Relaxed structures from a DFT study of interstitial N in GaP (F-43m)

They can include metastable forms and reference structures, such as a clean host or a free molecule. Learned potentials proposed many of the starting structures, and made any amorphous part.

A periodic cell (Ga64NP64, atomic moments summing to 0.5 μB), relaxed in r2SCAN:
129
Lattice="-10.904 0 10.904 0 10.904 10.904 -10.904 10.904 0" pbc="T T T"
Ga -2.737 5.434 2.729
Ga -8.147 5.521 2.749
Ga -10.909 8.184 2.727
Ga -10.907 13.622 2.727
P -4.1 4.077 4.097
P -6.79 6.865 4.116
P -9.541 9.544 4.088
P -12.271 12.26 4.091
Ga -10.911 5.463 5.462
Ga -5.451 5.456 5.455
Ga -8.178 8.203 5.47
Ga -10.907 10.898 5.453
Ga -5.449 10.907 5.458
Ga -13.632 13.625 5.454
Ga -8.182 13.623 5.456
Ga -10.911 16.339 5.461
P -6.81 4.079 6.807
P -9.536 6.799 6.801
P -4.092 6.824 6.815
P -12.271 9.534 6.817
P -6.82 9.567 6.839
P -14.992 12.258 6.817
P -9.549 12.262 6.82
P -12.274 14.979 6.827
Ga -10.917 8.127 8.142
Ga -8.177 5.438 8.17
Ga -2.731 5.457 8.174
Ga -5.456 8.185 8.178
Ga -13.628 10.902 8.184
Ga -8.2 10.919 8.211
Ga -16.355 13.626 8.176
Ga -10.901 13.623 8.187
Ga -5.498 13.613 8.218
P -9.54 4.078 9.535
P -12.281 6.779 9.524
P -6.809 6.796 9.529
P -14.996 9.531 9.539
P -9.544 9.452 9.489
P -4.118 9.573 9.539
P -17.718 12.261 9.538
P -14.986 14.983 9.534
P -9.581 15.079 9.487
P -12.299 17.773 9.51
P -12.252 12.246 9.56
P -6.926 12.312 9.643
Ga -11.023 10.675 10.808
Ga -10.912 5.433 10.897
Ga -16.349 5.459 10.9
Ga -13.677 8.112 10.888
Ga -8.178 8.141 10.9
Ga -19.079 8.185 10.897
Ga -2.751 8.208 10.896
Ga -16.355 10.9 10.902
Ga -5.489 10.927 10.917
Ga -19.082 13.623 10.902
Ga -13.625 13.624 10.904
Ga -2.733 13.624 10.902
Ga -16.351 16.345 10.897
Ga -10.931 16.428 10.866
Ga -8.252 13.873 10.962
N -9.587 13.271 12.194
P -12.324 15.089 12.215
P -12.274 4.076 12.269
P -15.012 6.795 12.276
P -9.544 6.785 12.264
P -12.338 9.425 12.264
P -17.718 9.544 12.267
P -6.771 9.465 12.261
P -20.447 12.262 12.266
P -14.986 12.263 12.261
P -4.095 12.263 12.271
P -17.715 14.984 12.262
P -6.778 15.062 12.308
P -14.993 17.716 12.254
P -9.542 17.737 12.264
P -12.27 20.449 12.262
P -9.665 11.663 12.378
Ga -10.836 13.906 13.541
Ga -10.914 8.129 13.636
Ga -16.337 8.203 13.634
Ga -19.079 10.908 13.632
Ga -13.592 10.916 13.606
Ga -16.353 13.624 13.625
Ga -5.456 13.623 13.627
Ga -19.08 16.339 13.633
Ga -13.656 16.383 13.631
Ga -16.331 19.042 13.638
Ga -13.633 21.803 13.631
Ga -8.077 10.705 13.738
P -12.159 12.322 14.871
P -12.283 6.789 15.006
P -9.54 9.442 15.044
P -14.969 9.57 14.99
P -17.716 12.267 14.996
P -6.824 12.252 14.985
P -20.45 14.982 14.998
P -14.984 14.981 14.985
P -9.492 15.07 15.032
P -17.708 17.689 15
P -12.272 17.723 14.995
P -14.996 20.438 14.994
Ga -10.887 10.925 16.305
Ga -13.591 13.606 16.308
Ga -13.632 8.185 16.353
Ga -8.18 13.624 16.353
Ga -16.346 16.329 16.362
Ga -19.073 19.028 16.389
Ga -13.633 19.081 16.358
Ga -16.357 21.804 16.357
P -12.267 9.575 17.684
P -15 12.281 17.717
P -9.539 12.262 17.709
P -17.724 14.982 17.725
P -12.266 14.976 17.703
P -20.461 17.711 17.725
P -14.995 17.709 17.716
P -17.721 20.436 17.718
Ga -10.914 8.21 19.055
Ga -13.64 10.91 19.069
Ga -8.179 10.901 19.078
Ga -10.904 13.623 19.075
Ga -13.644 16.323 19.065
Ga -19.081 16.377 19.057
Ga -16.356 19.078 19.079
P -12.275 12.266 20.437
P -15.006 14.98 20.446
P -17.718 17.719 20.44
P -20.449 20.449 20.439
Ga -10.909 10.909 21.801

A periodic cell (Ga64NP64, charge -1), relaxed in r2SCAN:
129
Lattice="-10.904 0 10.904 0 10.904 10.904 -10.904 10.904 0" pbc="T T T"
Ga -2.791 2.812 0.021
Ga -0.15 0.277 0.194
Ga -2.694 0.025 2.705
Ga -5.454 2.746 2.733
Ga -8.178 5.461 2.728
Ga -10.886 8.191 2.715
Ga -0.017 2.854 2.84
P -4.089 4.111 4.098
P -6.816 6.831 4.09
P -9.54 9.553 4.094
P -12.271 12.301 4.108
Ga -5.364 0.018 5.375
Ga -13.605 8.183 5.432
Ga -8.182 2.72 5.462
Ga -2.724 2.752 5.47
Ga -10.898 5.446 5.453
Ga -5.455 5.468 5.459
Ga -8.181 8.185 5.456
Ga -10.904 10.921 5.451
P -6.812 4.092 6.817
P -9.539 6.815 6.82
P -4.087 6.83 6.822
P -12.259 9.548 6.813
P -6.813 9.551 6.817
P -14.982 12.285 6.815
P -9.536 12.279 6.817
P -12.257 15.019 6.825
Ga -16.315 8.172 8.143
Ga -10.891 2.67 8.223
Ga -13.602 5.442 8.163
Ga -8.182 5.443 8.185
Ga -2.72 5.471 8.191
Ga -10.901 8.183 8.179
Ga -5.455 8.185 8.185
Ga -13.628 10.91 8.174
Ga -8.175 10.914 8.18
Ga -2.729 10.932 8.205
Ga -16.359 13.627 8.192
Ga -10.898 13.643 8.18
P -12.261 6.816 9.541
P -6.817 6.814 9.543
P -14.986 9.543 9.534
P -9.536 9.547 9.543
P -4.093 9.55 9.547
P -17.726 12.245 9.511
P -12.262 12.273 9.537
P -6.81 12.278 9.542
P -14.987 14.998 9.535
P -9.53 15.007 9.537
P -12.254 17.737 9.536
P -9.547 4.079 9.55
N -20.573 10.857 9.964
Ga -16.346 5.47 10.902
Ga -10.906 5.451 10.912
Ga -13.628 8.183 10.902
Ga -8.175 8.181 10.906
Ga -2.714 8.191 10.899
Ga -16.37 10.905 10.887
Ga -10.901 10.912 10.904
Ga -5.447 10.919 10.91
Ga -19.14 13.55 10.887
Ga -13.632 13.632 10.902
Ga -8.173 13.643 10.904
Ga -16.356 16.349 10.906
Ga -10.898 16.37 10.902
P -17.763 9.559 12.242
P -17.732 14.964 12.229
P -12.29 4.134 12.3
P -15.008 6.85 12.277
P -9.537 6.817 12.268
P -12.262 9.546 12.267
P -6.809 9.549 12.266
P -14.997 12.262 12.258
P -9.533 12.274 12.266
P -4.095 12.292 12.278
P -12.258 14.992 12.259
P -6.81 15.009 12.265
P -14.979 17.718 12.254
P -9.525 17.723 12.262
P -12.258 20.457 12.266
P -20.497 12.419 12.436
Ga -16.392 8.224 13.618
Ga -10.898 8.185 13.633
Ga -5.43 8.184 13.613
Ga -19.117 10.937 13.619
Ga -13.631 10.91 13.629
Ga -8.17 10.912 13.633
Ga -16.36 13.636 13.616
Ga -10.899 13.634 13.632
Ga -19.06 16.347 13.607
Ga -13.62 16.358 13.624
Ga -13.643 5.503 13.651
P -14.936 20.453 14.941
P -12.268 6.852 15.017
P -9.53 9.544 14.992
P -14.999 9.553 14.993
P -17.721 12.274 14.987
P -12.258 12.264 14.993
P -6.804 12.28 14.99
P -14.983 14.988 14.982
P -9.528 14.992 14.994
P -17.694 17.711 14.963
P -12.245 17.718 14.981
P -20.427 15.074 15.054
Ga -16.34 16.357 16.344
Ga -19.043 19.08 16.325
Ga -10.892 5.507 16.391
Ga -13.628 8.22 16.384
Ga -16.357 10.921 16.354
Ga -10.891 10.908 16.365
Ga -19.076 13.64 16.354
Ga -13.618 13.635 16.357
P -17.574 20.426 17.581
P -12.259 9.567 17.748
P -9.514 12.244 17.728
P -14.99 12.275 17.719
P -17.706 14.997 17.711
P -12.233 14.967 17.727
P -20.41 17.742 17.715
P -14.954 17.708 17.696
Ga -18.932 21.758 18.929
Ga -16.349 13.641 19.081
Ga -19.064 16.362 19.071
Ga -21.77 19.093 19.079
P -20.178 20.344 20.228
P -15.012 15.037 20.435
P -17.663 17.696 20.414
P -12.386 12.368 20.487
Ga -19.045 19.022 21.756

A periodic cell (Ga64NP64, charge -1), relaxed in r2SCAN:
129
Lattice="-10.904 0 10.904 0 10.904 10.904 -10.904 10.904 0" pbc="T T T"
Ga -2.73 2.731 0.001
Ga -0.001 2.725 2.728
Ga -2.734 5.443 2.733
Ga -8.154 5.477 2.733
Ga -10.905 8.177 2.727
P -4.097 4.077 4.094
P -6.8 6.844 4.102
P -9.54 9.542 4.09
P -12.266 12.263 4.09
Ga -13.625 8.178 5.449
Ga -5.453 5.454 5.452
Ga -8.176 8.188 5.463
Ga -2.729 8.186 5.456
Ga -10.902 10.903 5.455
Ga -5.453 10.908 5.463
Ga -13.63 13.628 5.454
Ga -8.179 13.634 5.457
Ga -10.91 16.347 5.461
P -6.81 4.076 6.806
P -9.537 6.796 6.803
P -4.091 6.817 6.818
P -12.265 9.538 6.815
P -6.819 9.553 6.832
P -14.989 12.261 6.816
P -9.54 12.267 6.818
P -12.268 14.98 6.827
Ga -8.175 5.438 8.171
Ga -2.726 5.454 8.179
Ga -10.902 8.146 8.15
Ga -16.348 8.195 8.171
Ga -5.455 8.179 8.182
Ga -13.608 10.918 8.191
Ga -8.187 10.914 8.199
Ga -2.736 10.909 8.178
Ga -16.353 13.628 8.176
Ga -10.889 13.63 8.195
Ga -5.505 13.621 8.23
P -9.54 4.082 9.54
P -12.272 6.809 9.538
P -6.808 6.793 9.535
P -14.984 9.549 9.541
P -9.534 9.478 9.498
P -4.104 9.555 9.545
P -17.717 12.263 9.539
P -14.982 14.979 9.538
P -9.548 15.097 9.456
P -12.279 17.75 9.525
P -12.226 12.244 9.572
P -6.894 12.3 9.619
Ga -10.908 0.004 10.901
Ga -10.904 5.449 10.899
Ga -16.315 5.499 10.902
Ga -19.08 8.18 10.901
Ga -13.648 8.159 10.909
Ga -8.171 8.156 10.897
Ga -2.736 8.189 10.902
Ga -10.936 10.738 10.885
Ga -16.349 10.908 10.908
Ga -5.472 10.916 10.912
Ga -19.081 13.625 10.903
Ga -13.613 13.619 10.906
Ga -8.166 13.877 10.886
Ga -16.348 16.342 10.901
Ga -10.912 16.381 10.88
N -9.451 13.379 12.118
P -12.293 15.036 12.238
P -12.266 4.089 12.269
P -14.986 6.829 12.282
P -9.543 6.804 12.269
P -17.719 9.546 12.268
P -12.319 9.475 12.284
P -6.772 9.482 12.26
P -20.446 12.266 12.268
P -14.983 12.267 12.27
P -4.09 12.267 12.267
P -17.717 14.985 12.267
P -6.736 15.087 12.276
P -14.982 17.704 12.263
P -9.54 17.724 12.267
P -12.267 20.447 12.267
P -9.831 11.828 12.557
Ga -10.803 13.771 13.523
Ga -16.342 8.205 13.643
Ga -10.915 8.154 13.641
Ga -19.08 10.908 13.633
Ga -13.587 10.942 13.649
Ga -2.728 10.904 13.629
Ga -16.349 13.629 13.632
Ga -5.464 13.629 13.62
Ga -19.077 16.353 13.631
Ga -13.636 16.351 13.631
Ga -16.33 19.053 13.628
Ga -8.152 10.751 13.662
P -12.28 6.797 15.006
P -9.556 9.481 15.037
P -14.975 9.569 14.999
P -6.836 12.244 14.961
P -17.719 12.271 14.998
P -12.259 12.364 14.983
P -20.446 14.993 14.994
P -14.995 14.99 15.003
P -9.511 15.03 15.014
P -17.716 17.715 14.998
P -12.266 17.713 14.993
P -14.991 20.441 14.992
Ga -10.921 10.944 16.309
Ga -5.457 10.916 16.341
Ga -8.178 13.62 16.34
Ga -13.659 13.6 16.383
Ga -10.904 16.346 16.359
Ga -16.352 16.352 16.356
Ga -19.086 19.07 16.369
P -12.271 9.571 17.699
P -9.543 12.268 17.709
P -17.72 14.999 17.722
P -12.278 14.988 17.721
P -20.459 17.738 17.707
P -14.991 17.723 17.717
P -17.718 20.452 17.712
P -15.036 12.277 17.762
Ga -19.079 16.409 19.036
Ga -10.916 8.206 19.066
Ga -8.181 10.909 19.074
Ga -10.906 13.629 19.075
Ga -13.631 16.351 19.078
P -12.272 12.272 20.445
P -14.997 14.997 20.445
P -17.706 17.738 20.434
P -20.445 20.451 20.444

A periodic cell (Ga64NP64, charge -1), relaxed in r2SCAN:
129
Lattice="-10.904 0 10.904 0 10.904 10.904 -10.904 10.904 0" pbc="T T T"
Ga -2.729 0.007 2.724
Ga -5.447 2.726 2.72
Ga -8.171 5.468 2.735
Ga -10.905 8.201 2.743
Ga -8.175 10.901 2.733
P -4.079 4.083 4.078
P -6.793 6.795 4.063
P -9.529 9.54 4.114
P -12.264 12.266 4.086
Ga -2.721 2.728 5.448
Ga -5.442 5.443 5.442
Ga -8.192 8.088 5.429
Ga -5.451 0.006 5.451
Ga -8.181 2.73 5.453
Ga -13.63 8.183 5.454
Ga -10.9 10.915 5.466
Ga -5.483 10.971 5.486
Ga -8.189 13.63 5.461
P -6.552 9.23 6.562
P -6.81 4.088 6.811
P -9.564 6.783 6.819
P -4.039 6.773 6.789
P -12.269 9.547 6.817
P -14.993 12.274 6.814
P -9.642 12.371 6.819
P -12.282 15.022 6.805
N -6.915 10.75 7.054
Ga -8.179 0.001 8.178
Ga -5.452 2.73 8.181
Ga -8.181 5.441 8.181
Ga -13.623 5.461 8.179
Ga -5.418 8.053 8.174
Ga -16.353 8.184 8.18
Ga -10.885 8.195 8.169
Ga -13.627 10.915 8.18
Ga -2.74 10.9 8.171
Ga -5.463 13.628 8.19
Ga -10.957 13.695 8.188
Ga -13.623 16.357 8.175
Ga -8.18 16.359 8.182
Ga -8.239 11.181 8.256
P -9.544 4.078 9.545
P -12.25 6.828 9.533
P -14.989 9.548 9.54
P -4.131 9.537 9.512
P -9.48 9.572 9.483
P -17.717 12.265 9.541
P -12.267 12.279 9.544
P -14.991 14.998 9.542
P -12.282 17.741 9.543
P -6.816 6.777 9.565
P -9.56 15.029 9.561
P -6.829 12.398 9.659
Ga -10.906 0.006 10.904
Ga -13.631 2.732 10.9
Ga -16.342 5.471 10.907
Ga -10.9 5.456 10.9
Ga -19.079 8.186 10.908
Ga -13.614 8.187 10.897
Ga -8.165 8.193 10.885
Ga -2.755 8.207 10.893
Ga -16.353 10.907 10.909
Ga -10.855 10.906 10.858
Ga -5.476 10.919 10.889
Ga -19.083 13.624 10.908
Ga -13.631 13.636 10.907
Ga -16.361 16.341 10.922
Ga -10.919 16.391 10.917
Ga -8.188 13.717 10.977
P -9.53 6.826 12.25
P -12.217 9.555 12.221
P -12.263 4.092 12.263
P -14.98 6.836 12.268
P -17.714 9.543 12.272
P -6.817 9.548 12.267
P -20.447 12.263 12.273
P -14.984 12.273 12.263
P -9.543 12.283 12.271
P -4.089 12.264 12.257
P -17.721 14.981 12.277
P -12.271 15.006 12.271
P -6.801 15.039 12.298
P -14.997 17.725 12.266
P -9.542 17.739 12.282
P -12.273 20.451 12.265
Ga -10.901 2.733 13.631
Ga -13.624 5.46 13.624
Ga -8.179 5.46 13.624
Ga -16.324 8.211 13.65
Ga -10.894 8.185 13.615
Ga -5.456 8.183 13.629
Ga -13.578 10.896 13.582
Ga -8.178 10.915 13.627
Ga -16.36 13.621 13.633
Ga -10.906 13.639 13.633
Ga -13.638 16.362 13.634
P -12.262 6.831 14.98
P -9.538 9.548 14.989
P -14.947 9.611 14.952
P -17.735 12.28 14.983
P -12.26 12.275 14.985
P -6.814 12.275 14.993
P -20.443 15.007 14.988
P -14.995 14.989 14.994
P -9.541 15.002 14.994
P -17.719 17.723 14.994
P -12.27 17.723 14.995
P -14.995 20.448 14.994
Ga -10.904 5.468 16.346
Ga -13.643 8.207 16.322
Ga -8.178 8.184 16.354
Ga -10.908 10.907 16.352
Ga -13.628 13.626 16.361
Ga -10.92 16.346 16.363
Ga -16.357 16.355 16.357
P -12.271 9.543 17.714
P -14.98 12.289 17.732
P -9.542 12.265 17.718
P -17.721 14.996 17.721
P -12.272 14.985 17.721
P -20.443 17.725 17.719
P -14.994 17.723 17.72
P -17.717 20.449 17.718
Ga -10.909 8.184 19.078
Ga -10.908 13.624 19.084
P -12.276 12.261 20.444
P -14.987 15.008 20.444
P -17.718 17.727 20.446
P -20.447 20.447 20.445

A periodic cell (Ga27NP27, charge +1), relaxed in r2SCAN:
55
Lattice="-8.178 0 8.178 0 8.178 8.178 -8.178 8.178 0" pbc="T T T"
Ga -2.733 5.408 2.724
Ga -8.188 5.705 2.749
Ga -5.462 8.124 2.704
Ga -8.18 10.876 2.725
P -4.094 4.058 4.101
P -9.543 9.521 4.092
P -6.771 6.848 4.156
Ga -10.899 5.703 5.422
Ga -5.439 5.415 5.464
Ga -2.727 8.097 5.453
Ga -8.156 8.223 5.483
Ga -10.91 10.874 5.458
Ga -8.179 13.586 5.461
Ga -8.056 2.548 5.559
P -6.808 4.052 6.824
P -4.097 6.775 6.84
P -12.271 9.506 6.821
P -6.797 9.576 6.849
P -9.553 12.235 6.824
P -9.489 6.842 6.855
Ga -8.174 5.415 8.186
Ga -10.933 8.126 8.175
Ga -5.452 8.174 8.179
Ga -13.625 10.866 8.19
Ga -8.2 10.903 8.21
Ga -10.903 13.59 8.185
Ga -5.457 13.575 8.174
Ga -8.156 16.324 8.17
P -9.534 4.059 9.538
P -12.277 6.756 9.537
P -6.801 6.779 9.529
P -9.532 9.44 9.517
P -14.993 9.506 9.543
P -4.114 9.58 9.514
P -9.591 15.039 9.495
P -12.262 12.225 9.556
P -6.89 12.284 9.616
Ga -11.039 10.677 10.798
Ga -8.181 8.098 10.907
Ga -2.756 8.224 10.877
Ga -5.476 10.907 10.915
Ga -13.642 13.589 10.903
P -6.791 9.454 12.249
N -9.618 13.296 12.186
P -12.327 15.039 12.208
P -9.543 6.752 12.269
P -12.311 9.431 12.288
P -9.562 11.714 12.264
P -14.994 12.234 12.264
Ga -13.614 10.898 13.62
Ga -13.638 16.319 13.655
P -12.197 12.281 14.914
P -9.559 9.46 15.009
P -14.992 14.943 14.997
Ga -10.893 10.908 16.329

A periodic cell (Ga64NP64, charge +1), relaxed in r2SCAN:
129
Lattice="-10.904 0 10.904 0 10.904 10.904 -10.904 10.904 0" pbc="T T T"
Ga -2.726 2.727 0.001
Ga -2.724 0.001 2.728
Ga -5.441 2.725 2.728
Ga -2.731 5.445 2.729
Ga -8.156 5.526 2.749
Ga -10.908 8.192 2.729
Ga -10.905 13.627 2.728
P -4.094 4.089 4.098
P -6.794 6.866 4.114
P -9.539 9.549 4.092
P -12.27 12.268 4.093
Ga -8.179 2.724 5.459
Ga -2.725 2.728 5.455
Ga -10.915 5.476 5.473
Ga -5.451 5.465 5.454
Ga -13.632 8.181 5.454
Ga -8.175 8.211 5.472
Ga -16.348 10.903 5.46
Ga -10.906 10.904 5.451
Ga -8.181 13.63 5.453
Ga -10.907 16.348 5.458
P -6.809 4.089 6.807
P -9.531 6.816 6.812
P -4.089 6.828 6.815
P -12.268 9.541 6.816
P -6.817 9.572 6.841
P -14.991 12.269 6.818
P -9.546 12.268 6.82
P -12.272 14.991 6.825
Ga -10.926 8.138 8.149
Ga -10.902 2.727 8.177
Ga -5.452 2.729 8.177
Ga -8.176 5.445 8.172
Ga -2.728 5.464 8.177
Ga -16.354 8.182 8.176
Ga -5.454 8.189 8.179
Ga -19.08 10.905 8.18
Ga -13.631 10.904 8.177
Ga -8.197 10.926 8.203
Ga -10.902 13.627 8.177
Ga -5.488 13.625 8.21
P -9.537 4.086 9.537
P -12.28 6.79 9.53
P -6.805 6.801 9.529
P -14.994 9.542 9.54
P -9.53 9.461 9.5
P -4.113 9.575 9.538
P -17.715 12.268 9.538
P -14.986 14.992 9.535
P -9.585 15.082 9.485
P -12.291 17.773 9.515
P -12.26 12.263 9.55
P -6.912 12.307 9.637
Ga -11.038 10.697 10.787
Ga -10.907 0.009 10.9
Ga -10.911 5.438 10.898
Ga -16.334 5.477 10.893
Ga -13.666 8.134 10.884
Ga -8.175 8.131 10.901
Ga -19.08 8.191 10.9
Ga -2.747 8.212 10.896
Ga -16.358 10.903 10.903
Ga -5.475 10.928 10.918
Ga -19.081 13.627 10.902
Ga -13.636 13.627 10.904
Ga -8.2 13.912 10.929
Ga -16.351 16.349 10.9
Ga -10.929 16.43 10.878
N -9.6 13.294 12.203
P -12.328 15.084 12.218
P -12.271 4.086 12.272
P -15 6.814 12.28
P -9.542 6.789 12.267
P -17.718 9.548 12.27
P -12.321 9.453 12.281
P -6.774 9.468 12.253
P -9.552 11.715 12.265
P -20.445 12.268 12.267
P -14.991 12.267 12.262
P -4.091 12.268 12.271
P -17.716 14.991 12.262
P -6.763 15.074 12.318
P -14.996 17.727 12.253
P -9.542 17.741 12.266
P -12.27 20.454 12.263
Ga -10.909 8.131 13.633
Ga -16.34 8.209 13.636
Ga -19.08 10.913 13.633
Ga -13.611 10.922 13.613
Ga -16.357 13.63 13.627
Ga -10.886 13.911 13.596
Ga -19.077 16.342 13.635
Ga -13.661 16.391 13.639
Ga -8.046 10.732 13.749
Ga -16.33 19.05 13.651
P -12.172 12.305 14.892
P -12.278 6.8 15.006
P -9.553 9.474 15.025
P -14.972 9.571 14.995
P -17.716 12.272 14.998
P -6.81 12.27 14.996
P -20.449 14.99 14.997
P -14.988 14.988 14.988
P -9.494 15.07 15.039
P -17.71 17.698 15.001
P -12.27 17.729 14.995
P -14.992 20.446 14.995
Ga -10.888 10.929 16.329
Ga -13.596 13.625 16.318
Ga -13.63 8.189 16.355
Ga -16.353 10.915 16.363
Ga -16.346 16.34 16.365
Ga -19.061 19.053 16.377
P -12.268 9.575 17.691
P -14.994 12.286 17.716
P -9.537 12.268 17.716
P -17.723 14.989 17.723
P -12.265 14.985 17.711
P -20.458 17.73 17.714
P -14.994 17.717 17.718
P -17.717 20.447 17.719
Ga -10.911 8.214 19.059
Ga -13.636 10.918 19.073
Ga -13.643 16.336 19.069
Ga -19.072 16.392 19.05
P -12.271 12.272 20.439
P -15.001 14.985 20.447
P -17.717 17.729 20.442
P -20.448 20.453 20.441

A periodic cell (Ga27NP27, charge +1), relaxed in r2SCAN:
55
Lattice="-8.178 0 8.178 0 8.178 8.178 -8.178 8.178 0" pbc="T T T"
Ga -8.089 8.009 0.097
Ga -5.429 2.748 2.681
Ga -0.097 2.745 2.673
Ga -5.521 8.15 2.7
P -4.101 4.104 4.078
P -6.869 6.804 4.074
P -9.586 9.541 4.06
Ga -7.958 2.796 5.29
Ga -2.747 2.735 5.435
Ga -5.469 5.475 5.423
Ga -0.067 5.493 5.446
Ga -8.229 8.183 5.426
Ga -5.578 10.945 5.408
Ga -3.023 8.259 5.468
P -6.787 4.113 6.818
P -9.583 6.811 6.788
P -12.276 9.543 6.8
P -6.876 9.543 6.793
P -9.572 12.277 6.804
P -4.173 6.803 6.853
Ga -8.251 5.428 8.143
Ga -3.038 10.91 8.136
Ga -5.448 2.721 8.164
Ga -2.763 5.44 8.16
Ga -10.924 8.182 8.165
Ga -5.57 8.163 8.184
Ga -8.211 10.916 8.165
Ga -5.487 13.642 8.195
P -9.656 4.045 9.45
P -12.298 6.832 9.53
P -6.919 6.79 9.537
P -4.168 9.485 9.538
P -15.022 9.569 9.53
P -9.576 9.554 9.528
P -12.3 12.275 9.538
P -6.842 12.265 9.533
P -9.583 14.958 9.547
Ga -10.934 5.488 10.902
Ga -5.518 5.457 10.88
Ga -8.223 8.214 10.903
Ga -2.758 8.169 10.895
Ga -10.936 10.906 10.886
Ga -8.22 13.593 10.908
P -6.725 9.52 12.18
P -12.412 9.599 12.185
P -15.11 12.301 12.217
P -12.286 14.957 12.236
P -9.611 6.936 12.339
P -9.559 12.218 12.283
Ga -10.928 13.613 13.618
Ga -13.602 16.346 13.609
N -10.562 9.797 14.818
P -9.013 9.435 14.88
P -12.4 12.326 14.928
P -14.967 14.965 14.959

A periodic cell (Ga27NP27, atomic moments summing to 0.6 μB), relaxed in r2SCAN:
55
Lattice="-8.178 0 8.178 0 8.178 8.178 -8.178 8.178 0" pbc="T T T"
Ga -2.765 5.491 2.739
P -4.126 4.096 4.083
P -6.835 6.842 4.061
P -9.567 9.546 4.062
Ga -2.746 2.735 5.432
Ga -8.172 2.781 5.412
Ga -5.607 5.363 5.397
Ga -8.204 8.193 5.435
N -4.095 8.028 6.386
P -6.876 4.076 6.833
P -9.563 6.828 6.796
P -12.287 9.557 6.798
P -6.842 9.556 6.783
P -9.538 12.258 6.784
P -4.385 6.562 7.011
Ga -8.189 10.908 8.148
Ga -8.176 0.026 8.151
Ga -5.47 2.732 8.169
Ga -8.221 5.48 8.19
Ga -10.922 8.197 8.159
Ga -5.569 8.231 8.22
Ga -10.885 13.59 8.15
P -12.284 6.829 9.521
P -4.112 9.546 9.512
P -15.006 9.552 9.54
P -9.562 9.568 9.513
P -12.303 12.308 9.505
P -6.831 12.281 9.51
P -9.565 15.015 9.487
P -9.58 4.116 9.558
P -6.905 6.844 9.597
Ga -10.907 10.992 10.814
Ga -8.197 2.748 10.895
Ga -5.486 5.479 10.891
Ga -13.619 8.204 10.89
Ga -8.253 8.204 10.933
Ga -2.751 8.187 10.871
Ga -5.474 10.915 10.873
Ga -8.19 13.67 10.858
P -12.256 9.658 12.138
P -6.836 9.562 12.248
P -9.547 12.308 12.227
P -12.287 15.01 12.246
P -9.592 6.851 12.305
P -15.008 12.282 12.26
Ga -10.773 8.479 13.511
Ga -8.19 5.472 13.617
Ga -5.471 8.2 13.607
Ga -13.623 10.894 13.6
Ga -10.922 13.646 13.604
P -9.465 9.651 14.997
P -12.279 12.272 14.967
P -15 15.008 14.975
Ga -10.919 10.929 16.342
Ga -13.639 13.639 16.331

A periodic cell (Ga27NP27, atomic moments summing to 0.5 μB), relaxed in r2SCAN:
55
Lattice="-8.178 0 8.178 0 8.178 8.178 -8.178 8.178 0" pbc="T T T"
Ga -2.712 2.698 0.046
Ga -8.185 8.173 0.025
Ga -5.447 5.456 0.066
Ga -5.444 2.721 2.76
Ga -8.192 5.459 2.761
Ga -2.734 5.462 2.759
Ga -10.893 8.175 2.799
Ga -5.463 8.196 2.757
P -9.433 9.623 4.048
P -4.079 4.088 4.119
P -6.817 6.822 4.113
Ga -10.844 10.916 5.44
Ga -8.184 2.721 5.469
Ga -5.441 5.469 5.468
Ga -8.166 8.214 5.462
Ga -2.745 8.185 5.465
Ga -5.38 10.79 5.703
Ga -8.282 13.723 5.651
P -6.812 4.096 6.808
P -9.56 6.829 6.785
P -12.24 9.525 6.76
P -4.075 6.812 6.854
P -9.565 12.255 6.912
P -6.83 9.478 6.954
Ga -5.421 2.708 8.12
Ga -8.199 5.474 8.145
Ga -10.91 8.182 8.172
Ga -5.435 8.153 8.241
Ga -10.896 13.631 8.22
Ga -8.191 10.894 8.267
P -9.583 4.137 9.515
P -6.867 6.845 9.521
P -14.947 9.501 9.475
P -12.236 12.228 9.488
P -12.257 6.84 9.579
P -9.577 9.52 9.59
P -4.076 9.525 9.595
P -6.815 12.269 9.596
P -9.546 15.003 9.582
Ga -8.085 2.8 10.669
Ga -5.506 5.389 10.689
Ga -8.188 8.181 10.938
Ga -10.931 10.915 10.939
N -14.886 12.214 11.277
P -12.354 14.901 12.227
P -9.542 6.812 12.305
P -6.815 9.532 12.293
P -12.299 9.567 12.314
P -9.556 12.262 12.297
P -15.12 12.123 12.879
Ga -10.943 13.625 13.631
Ga -13.632 16.32 13.622
P -9.545 9.527 15.012
P -12.223 12.271 15.088
P -14.975 15.017 15.07

A periodic cell (Ga27NP27, charge +1), relaxed in HSE06:
55
Lattice="-8.178 0 8.178 0 8.178 8.178 -8.178 8.178 0" pbc="T T T"
Ga -5.444 2.812 2.652
Ga -2.702 5.41 2.707
Ga -5.438 8.123 2.717
Ga -8.223 10.743 2.683
P -4.086 4.094 4.088
P -6.823 6.794 4.085
P -9.592 9.463 4.125
Ga -2.653 2.807 5.441
Ga -2.715 8.121 5.441
Ga -8.18 13.496 5.378
Ga -5.458 0.791 5.455
Ga -8.256 2.814 5.468
Ga -5.455 5.455 5.452
Ga -8.194 8.123 5.468
Ga -5.453 10.816 5.457
P -6.818 4.096 6.823
P -9.558 6.755 6.826
P -4.085 6.79 6.823
P -6.825 9.473 6.827
P -9.512 12.283 6.859
P -12.133 9.731 6.952
Ga -8.2 5.41 8.207
Ga -10.895 8.114 8.192
Ga -5.467 8.121 8.193
Ga -2.682 10.747 8.226
Ga -8.174 10.855 8.172
Ga -5.376 13.5 8.184
Ga -10.886 13.653 8.201
Ga -5.465 2.808 8.256
P -9.541 4.002 9.546
P -12.262 6.755 9.527
P -14.958 9.463 9.495
P -9.54 9.51 9.547
P -6.862 12.286 9.508
P -9.54 15.044 9.542
P -6.817 6.754 9.565
P -4.128 9.469 9.592
P -12.227 12.283 9.576
Ga -8.186 8.113 10.9
Ga -10.914 10.856 10.914
Ga -13.705 13.499 10.908
Ga -8.2 13.654 10.887
Ga -11.047 16.284 11.04
P -6.955 9.737 12.135
P -15.038 12.082 12.224
P -9.576 12.285 12.227
P -9.522 6.754 12.267
P -12.259 9.476 12.263
P -12.497 14.708 12.506
N -13.637 15.27 13.629
Ga -10.9 13.502 13.712
P -14.764 14.706 14.765
P -9.496 9.469 14.958
P -12.221 12.086 15.042
Ga -16.221 16.287 16.216
